Relaxed structures: HfSnSe4

In HfSnSe4, one Sn atom in 4 was replaced by V or Sb. All runs used one cell of 24 atoms, in which the atoms and the lattice relaxed.

V substituting for Sn in HfSnSe4 (P-3m1), 1 in 4, spin-polarized, relaxed in PBE+D3(BJ) (GPAW):
{"group": "P-3m1", "cell": {"a": 7.492, "c": 11.958}, "sites": [["Hf", "1a", 0, 0, 0], ["Hf", "3e", 0, 0.5, 0], ["Se", "2d", "1/3", "2/3", 0.3642], ["Se", "2d", "1/3", "2/3", 0.8679], ["Se", "6i", 0.1556, 0.3113, 0.6283], ["Se", "6i", 0.1665, 0.333, 0.1317], ["Sn", "3f", 0, 0.5, 0.5], ["V", "1b", 0, 0, 0.5]]}

Sb substituting for Sn in HfSnSe4 (P-3m1), 1 in 4, spin-polarized, relaxed in PBE+D3(BJ) (GPAW):
{"group": "P-3m1", "cell": {"a": 7.553, "c": 12.168}, "sites": [["Hf", "1a", 0, 0, 0], ["Hf", "3e", 0, 0.5, 0], ["Sb", "1b", 0, 0, 0.5], ["Se", "2d", "1/3", "2/3", 0.3682], ["Se", "2d", "1/3", "2/3", 0.8717], ["Se", "6i", 0.1667, 0.3334, 0.1285], ["Se", "6i", 0.1689, 0.3378, 0.6341], ["Sn", "3f", 0, 0.5, 0.5]]}
